Computed properties of Sr2ZrSnO6 (P4/mcc)

Sr2ZrSnO6 was derived from SrTiO3 (I4/mcm) by replacing Ti by Sn, then replacing 50% of the Sn by Zr in an ordered pattern, then rearranging the Zr and Sn atoms into a pattern of space group P4/mcc.

We optimised the atoms and lattice with plane-wave PBE, keeping the symmetry. We then ran the hybrid HSE03 on the result. For comparison we relaxed it with the machine-learned potential MACE-MPA-0.

Computing times, on virtual CPUs of a shared Intel Xeon (Granite Rapids) server
Method | k-points | One run
PBE | 4×4×3 | 27 s on 1 CPU
r2SCAN | 4×4×3 | 36 s on 1 CPU
HSE03 | 2×2×2 | 3.4 min on 1 CPU
MACE-MPA-0 | n/a | under 1 s on 1 CPU
One run is the wall time to compute the 20-atom cell from scratch, at fixed geometry with those k-points, plus any analysis of its bands, orbitals and charges, which differs between methods.

A machine-learned potential finds that this structure, once disturbed, distorts and gains at least 6 meV per atom.

The crystal is tetragonal (P4/mcc). Its primitive cell in POSCAR format:
Sr2ZrSnO6
1.0
-5.7693 0 0
0 -5.7693 0
0 0 8.3753
O Zr Sn Sr
12 2 2 4
Direct
0.1965 0.696 0.5
0.6942 0.1983 0
0.8017 0.696 0
0.304 0.1983 0.5
0.6942 0.8035 0.5
0.1965 0.3058 0
0.304 0.8035 0
0.8017 0.3058 0.5
0.9991 0.0009 0.75
0.4991 0.5009 0.25
0.9991 0.0009 0.25
0.4991 0.5009 0.75
0.9991 0.0009 0
0.9991 0.0009 0.5
0.4991 0.5009 0.5
0.4991 0.5009 0
0.9991 0.5009 0.25
0.4991 0.0009 0.75
0.4991 0.0009 0.25
0.9991 0.5009 0.75

Property | PBE | HSE03 | MACE-MPA-0
Band gap (eV) | 3.17 | 4.53 | n/a
Formation energy (eV/atom) | −2.743 | n/a | −2.883
Volume per atom (Å³) | 13.94 | n/a | 14.07
Harmonic-mean electron mass (m_e) | 0.421 | n/a | n/a

In PBE the gap is direct in this ordered cell; the valence edge is mainly O p; the conduction edge is mainly Sn s and Zr d.

At 0 K, PBE finds it unstable, with imaginary vibration at the zone centre (down to 94i cm⁻¹). In PBE another ordering, of space group I4/m, lies 7 meV/atom lower.